Relaxed structures: Sn5Si3

In Sn5Si3, a fraction x of the Sn atoms was replaced by Pb. Every composition used one cell of 8 atoms with 5 of these sites, and the atoms and the lattice relaxed.

Sn5Si3 (Amm2), relaxed in N12 (VASP):
{"group": "Amm2", "cell": {"a": 4.317, "b": 8.554, "c": 12.324}, "sites": [["Si", "2a", 0, 0, 0.9889], ["Si", "4d", 0, 0.234, 0.8809], ["Sn", "2a", 0, 0, 0.4872], ["Sn", "2b", 0.5, 0, 0.1132], ["Sn", "2b", 0.5, 0, 0.6236], ["Sn", "4e", 0.5, 0.249, 0.7626]]}

Sn5Si3 (Amm2), relaxed in rVV10 (Quantum ESPRESSO):
{"group": "Amm2", "cell": {"a": 4.402, "b": 8.719, "c": 12.544}, "sites": [["Si", "2a", 0, 0, 0.9895], ["Si", "4d", 0, 0.2349, 0.8806], ["Sn", "2a", 0, 0, 0.4881], ["Sn", "2b", 0.5, 0, 0.1137], ["Sn", "2b", 0.5, 0, 0.624], ["Sn", "4e", 0.5, 0.2497, 0.7618]]}

Sn5Si3 (Amm2), relaxed in r2SCAN+SOC (our DFT code):
{"group": "Amm2", "cell": {"a": 4.347, "b": 8.627, "c": 12.371}, "sites": [["Si", "2a", 0, 0, 0.9897], ["Si", "4d", 0, 0.2358, 0.8804], ["Sn", "2a", 0, 0, 0.4885], ["Sn", "2b", 0.5, 0, 0.1141], ["Sn", "2b", 0.5, 0, 0.624], ["Sn", "4e", 0.5, 0.2494, 0.7614]]}

Sn5Si3 (Amm2), relaxed in HISS (our DFT code):
{"group": "Amm2", "cell": {"a": 4.316, "b": 8.573, "c": 12.273}, "sites": [["Si", "2a", 0, 0, 0.99], ["Si", "4d", 0, 0.2365, 0.8803], ["Sn", "2a", 0, 0, 0.4888], ["Sn", "2b", 0.5, 0, 0.1144], ["Sn", "2b", 0.5, 0, 0.6242], ["Sn", "4e", 0.5, 0.2494, 0.7611]]}

Sn3Pb2Si3 (Amm2), relaxed in PBEsol (our DFT code):
{"group": "Amm2", "cell": {"a": 4.375, "b": 8.724, "c": 12.601}, "sites": [["Pb", "2a", 0, 0, 0.4853], ["Pb", "2b", 0.5, 0, 0.1151], ["Si", "2a", 0, 0, 0.9869], ["Si", "4d", 0, 0.2287, 0.8792], ["Sn", "2b", 0.5, 0, 0.6267], ["Sn", "4e", 0.5, 0.2454, 0.7638]]}

Sn3Pb2Si3 (Amm2), relaxed in r2SCAN+SOC (our DFT code):
{"group": "Amm2", "cell": {"a": 4.392, "b": 8.75, "c": 12.601}, "sites": [["Pb", "2a", 0, 0, 0.4868], ["Pb", "2b", 0.5, 0, 0.1149], ["Si", "2a", 0, 0, 0.9865], ["Si", "4d", 0, 0.2299, 0.8792], ["Sn", "2b", 0.5, 0, 0.6267], ["Sn", "4e", 0.5, 0.2457, 0.7634]]}

Sn3Pb2Si3 (Amm2), relaxed in HSE06 (our DFT code):
{"group": "Amm2", "cell": {"a": 4.39, "b": 8.74, "c": 12.573}, "sites": [["Pb", "2a", 0, 0, 0.4872], ["Pb", "2b", 0.5, 0, 0.1151], ["Si", "2a", 0, 0, 0.9867], ["Si", "4d", 0, 0.2309, 0.879], ["Sn", "2b", 0.5, 0, 0.6267], ["Sn", "4e", 0.5, 0.2455, 0.7632]]}

Sn2Pb3Si3 (Amm2), relaxed in r2SCAN (our DFT code):
{"group": "Amm2", "cell": {"a": 4.449, "b": 8.792, "c": 12.737}, "sites": [["Pb", "2a", 0, 0, 0.488], ["Pb", "4e", 0.5, 0.2496, 0.262], ["Si", "2a", 0, 0, 0.9895], ["Si", "4d", 0, 0.2299, 0.8823], ["Sn", "2b", 0.5, 0, 0.1097], ["Sn", "2b", 0.5, 0, 0.6242]]}

Sn2Pb3Si3 (Amm2), relaxed in PBEsol (our DFT code):
{"group": "Amm2", "cell": {"a": 4.428, "b": 8.751, "c": 12.694}, "sites": [["Pb", "2a", 0, 0, 0.4869], ["Pb", "4e", 0.5, 0.2498, 0.2624], ["Si", "2a", 0, 0, 0.9901], ["Si", "4d", 0, 0.2294, 0.8824], ["Sn", "2b", 0.5, 0, 0.1098], ["Sn", "2b", 0.5, 0, 0.6237]]}

Sn2Pb3Si3 (Amm2), relaxed in N12 (VASP):
{"group": "Amm2", "cell": {"a": 4.425, "b": 8.731, "c": 12.766}, "sites": [["Pb", "2a", 0, 0, 0.4863], ["Pb", "4e", 0.5, 0.2495, 0.7635], ["Si", "2a", 0, 0, 0.9887], ["Si", "4d", 0, 0.2271, 0.8833], ["Sn", "2b", 0.5, 0, 0.1081], ["Sn", "2b", 0.5, 0, 0.6234]]}

Sn2Pb3Si3 (Amm2), relaxed in rVV10 (Quantum ESPRESSO):
{"group": "Amm2", "cell": {"a": 4.503, "b": 8.893, "c": 12.967}, "sites": [["Pb", "2a", 0, 0, 0.4864], ["Pb", "4e", 0.5, 0.2497, 0.2625], ["Si", "2a", 0, 0, 0.9898], ["Si", "4d", 0, 0.2275, 0.8829], ["Sn", "2b", 0.5, 0, 0.1095], ["Sn", "2b", 0.5, 0, 0.6235]]}

Sn2Pb3Si3 (Amm2), relaxed in r2SCAN+SOC (our DFT code):
{"group": "Amm2", "cell": {"a": 4.44, "b": 8.788, "c": 12.699}, "sites": [["Pb", "2a", 0, 0, 0.4877], ["Pb", "4e", 0.5, 0.2494, 0.2621], ["Si", "2a", 0, 0, 0.9892], ["Si", "4d", 0, 0.2303, 0.8822], ["Sn", "2b", 0.5, 0, 0.1099], ["Sn", "2b", 0.5, 0, 0.6245]]}

Sn2Pb3Si3 (Amm2), relaxed in HSE06 (our DFT code):
{"group": "Amm2", "cell": {"a": 4.438, "b": 8.769, "c": 12.678}, "sites": [["Pb", "2a", 0, 0, 0.4884], ["Pb", "4e", 0.5, 0.2498, 0.2618], ["Si", "2a", 0, 0, 0.9897], ["Si", "4d", 0, 0.2313, 0.882], ["Sn", "2b", 0.5, 0, 0.1102], ["Sn", "2b", 0.5, 0, 0.6241]]}

Sn2Pb3Si3 (Amm2), relaxed in HISS (our DFT code):
{"group": "Amm2", "cell": {"a": 4.408, "b": 8.717, "c": 12.548}, "sites": [["Pb", "2a", 0, 0, 0.4885], ["Pb", "4e", 0.5, 0.2494, 0.7614], ["Si", "2a", 0, 0, 0.9902], ["Si", "4d", 0, 0.2324, 0.8817], ["Sn", "2b", 0.5, 0, 0.1114], ["Sn", "2b", 0.5, 0, 0.6236]]}

Sn2Pb3Si3 (Amm2), relaxed in LDA (CP2K):
{"group": "Amm2", "cell": {"a": 4.341, "b": 8.598, "c": 12.348}, "sites": [["Pb", "2a", 0, 0, 0.4897], ["Pb", "4e", 0.5, 0.2499, 0.2606], ["Si", "2a", 0, 0, 0.9901], ["Si", "4d", 0, 0.2332, 0.8814], ["Sn", "2b", 0.5, 0, 0.1117], ["Sn", "2b", 0.5, 0, 0.6246]]}

SnPb4Si3 (Amm2), unstable to distortion according to a learned potential, relaxed in PBEsol (our DFT code):
{"group": "Amm2", "cell": {"a": 4.566, "b": 7.971, "c": 13.697}, "sites": [["Pb", "2a", 0, 0, 0.5087], ["Pb", "2b", 0.5, 0, 0.0782], ["Pb", "4e", 0.5, 0.2107, 0.2738], ["Si", "2a", 0, 0, 0.9678], ["Si", "4d", 0, 0.2485, 0.8805], ["Sn", "2b", 0.5, 0, 0.6367]]}

SnPb4Si3 (Amm2), unstable to distortion according to a learned potential, relaxed in HSE06 (our DFT code):
{"group": "Amm2", "cell": {"a": 4.567, "b": 8.071, "c": 13.709}, "sites": [["Pb", "2a", 0, 0, 0.5054], ["Pb", "2b", 0.5, 0, 0.0826], ["Pb", "4e", 0.5, 0.219, 0.273], ["Si", "2a", 0, 0, 0.9707], ["Si", "4d", 0, 0.2449, 0.881], ["Sn", "2b", 0.5, 0, 0.6334]]}

Pb5Si3 (Amm2), unstable to distortion according to a learned potential, relaxed in PBEsol (our DFT code):
{"group": "Amm2", "cell": {"a": 4.465, "b": 7.986, "c": 14.246}, "sites": [["Pb", "2a", 0, 0, 0.4995], ["Pb", "2b", 0.5, 0, 0.0796], ["Pb", "2b", 0.5, 0, 0.64], ["Pb", "4e", 0.5, 0.2005, 0.2761], ["Si", "2a", 0, 0, 0.9675], ["Si", "4d", 0, 0.2441, 0.8806]]}

Pb5Si3 (Amm2), unstable to distortion according to a learned potential, relaxed in N12 (VASP):
{"group": "Amm2", "cell": {"a": 4.45, "b": 7.94, "c": 14.549}, "sites": [["Pb", "2a", 0, 0, 0.4943], ["Pb", "2b", 0.5, 0, 0.0783], ["Pb", "2b", 0.5, 0, 0.6377], ["Pb", "4e", 0.5, 0.2006, 0.2797], ["Si", "2a", 0, 0, 0.9673], ["Si", "4d", 0, 0.2384, 0.8814]]}

Pb5Si3 (Amm2), unstable to distortion according to a learned potential, relaxed in HISS (our DFT code):
{"group": "Amm2", "cell": {"a": 4.549, "b": 7.997, "c": 13.847}, "sites": [["Pb", "2a", 0, 0, 0.5036], ["Pb", "2b", 0.5, 0, 0.0793], ["Pb", "2b", 0.5, 0, 0.6365], ["Pb", "4e", 0.5, 0.205, 0.276], ["Si", "2a", 0, 0, 0.9675], ["Si", "4d", 0, 0.2473, 0.8806]]}
